Pb3Cd3Se2STe3 (Cm)

This crystal was built from PbCdSeTe (R3m; itself made from PbSe by substitution) by replacing 33.3% of the Se by S in an ordered pattern.

Structure relaxed by PBE in the program VASP. Also run on that structure: the hybrid HSE06@PBE (GPAW) and rSCAN (GPAW). Relaxed separately: the machine-learned potential SevenNet-0.

Computing times, on virtual CPUs of a shared server
Method | k-points | One run
PBE (VASP) | 4×5×5 | not given
rSCAN (GPAW) | 4×5×5 | 43 min on 8 CPUs
HSE06@PBE (GPAW) | 2×3×3 | 7.1 min on 4 CPUs
SevenNet-0 | n/a | under 1 s on 1 CPU
One run is the wall time to compute the 12-atom cell from scratch, at fixed geometry with those k-points, plus any analysis of its bands, orbitals and charges, which differs between methods.

Spin-orbit coupling is left out of the properties listed below, though the crystal holds Pb and Te. The formation energy's elemental references include the S8 molecule.

The crystal is monoclinic (Cm). Its primitive cell in fractional coordinates:
a, b, c = 7.508, 7.5, 7.5 Å; α, β, γ = 60.07°, 99.66°, 80.34°
S 0.2749 0.2434 0.7566
Se 0.277 0.5734 0.093
Se 0.277 0.907 0.4266
Cd 0.4793 0.4947 0.5053
Cd 0.476 0.8523 0.8249
Cd 0.476 0.1751 0.1477
Te 0.7302 0.4249 0.9118
Te 0.7292 0.7594 0.2406
Te 0.7302 0.0882 0.5751
Pb 0.0131 0.9991 0.0009
Pb 0.0185 0.3268 0.3445
Pb 0.0185 0.6555 0.6732

Cd has 1 S at 2.80 to 2.81, 2 Se at 2.90 to 2.92 and 3 Te at 3.04 to 3.16 Å.

Property | Method and value
Band gap (eV) | PBE gives 0.21, HSE06@PBE gives 0.59, rSCAN gives 0.42
Formation energy (eV/atom) | PBE gives −0.409, SevenNet-0 gives −0.449
Volume per atom (Å³) | PBE gives 28.73, SevenNet-0 gives 28.56
Bulk modulus (GPa) | SevenNet-0 gives 45

At 0 K, SevenNet-0 finds no imaginary vibration at the zone centre.